Relaxed structures: Pt2Zn4AlSi

In Pt2Zn4AlSi, every Pt atom was replaced by Cu or Ag. Each began in the structure of Pt2Zn4AlSi, and the atoms and the lattice relaxed within its symmetry.

Pt2Zn4AlSi (P-6m2), relaxed in r2SCAN+SOC:
{"group": "P-6m2", "cell": {"a": 4.182, "c": 8.028}, "sites": [["Al", "1e", "2/3", "1/3", 0], ["Pt", "1a", 0, 0, 0], ["Pt", "1d", "1/3", "2/3", 0.5], ["Si", "1f", "2/3", "1/3", 0.5], ["Zn", "2g", 0, 0, 0.3225], ["Zn", "2h", "1/3", "2/3", 0.1669]]}

Cu2Zn4AlSi (P-6m2), relaxed in PBEsol:
{"group": "P-6m2", "cell": {"a": 4.12, "c": 7.678}, "sites": [["Al", "1e", "2/3", "1/3", 0], ["Cu", "1a", 0, 0, 0], ["Cu", "1d", "1/3", "2/3", 0.5], ["Si", "1f", "2/3", "1/3", 0.5], ["Zn", "2g", 0, 0, 0.3227], ["Zn", "2h", "1/3", "2/3", 0.1691]]}

Cu2Zn4AlSi (P-6m2), relaxed in r2SCAN+SOC:
{"group": "P-6m2", "cell": {"a": 4.121, "c": 7.764}, "sites": [["Al", "1e", "2/3", "1/3", 0], ["Cu", "1a", 0, 0, 0], ["Cu", "1d", "1/3", "2/3", 0.5], ["Si", "1f", "2/3", "1/3", 0.5], ["Zn", "2g", 0, 0, 0.3223], ["Zn", "2h", "1/3", "2/3", 0.1676]]}

Ag2Zn4AlSi (P-6m2), unstable to distortion according to a learned potential, relaxed in PBEsol:
{"group": "P-6m2", "cell": {"a": 4.366, "c": 7.859}, "sites": [["Ag", "1a", 0, 0, 0], ["Ag", "1d", "1/3", "2/3", 0.5], ["Al", "1e", "2/3", "1/3", 0], ["Si", "1f", "2/3", "1/3", 0.5], ["Zn", "2g", 0, 0, 0.33], ["Zn", "2h", "1/3", "2/3", 0.1662]]}

Ag2Zn4AlSi (P-6m2), unstable to distortion according to a learned potential, relaxed in r2SCAN+SOC:
{"group": "P-6m2", "cell": {"a": 4.374, "c": 7.967}, "sites": [["Ag", "1a", 0, 0, 0], ["Ag", "1d", "1/3", "2/3", 0.5], ["Al", "1e", "2/3", "1/3", 0], ["Si", "1f", "2/3", "1/3", 0.5], ["Zn", "2g", 0, 0, 0.3289], ["Zn", "2h", "1/3", "2/3", 0.1651]]}

Cu2Zn4AlSi (P-6m2), held on the lattice of Pt2Zn4AlSi, relaxed in r2SCAN:
{"group": "P-6m2", "cell": {"a": 4.185, "c": 8.033}, "sites": [["Al", "1e", "2/3", "1/3", 0], ["Cu", "1a", 0, 0, 0], ["Cu", "1d", "1/3", "2/3", 0.5], ["Si", "1f", "2/3", "1/3", 0.5], ["Zn", "2g", 0, 0, 0.3206], ["Zn", "2h", "1/3", "2/3", 0.166]]}

Cu2Zn4AlSi (P-6m2), held on the lattice of Pt2Zn4AlSi, relaxed in PBEsol:
{"group": "P-6m2", "cell": {"a": 4.176, "c": 7.976}, "sites": [["Al", "1e", "2/3", "1/3", 0], ["Cu", "1a", 0, 0, 0], ["Cu", "1d", "1/3", "2/3", 0.5], ["Si", "1f", "2/3", "1/3", 0.5], ["Zn", "2g", 0, 0, 0.3207], ["Zn", "2h", "1/3", "2/3", 0.1682]]}

Cu2Zn4AlSi (P-6m2), held on the lattice of Pt2Zn4AlSi, relaxed in r2SCAN+SOC:
{"group": "P-6m2", "cell": {"a": 4.182, "c": 8.028}, "sites": [["Al", "1e", "2/3", "1/3", 0], ["Cu", "1a", 0, 0, 0], ["Cu", "1d", "1/3", "2/3", 0.5], ["Si", "1f", "2/3", "1/3", 0.5], ["Zn", "2g", 0, 0, 0.3207], ["Zn", "2h", "1/3", "2/3", 0.166]]}
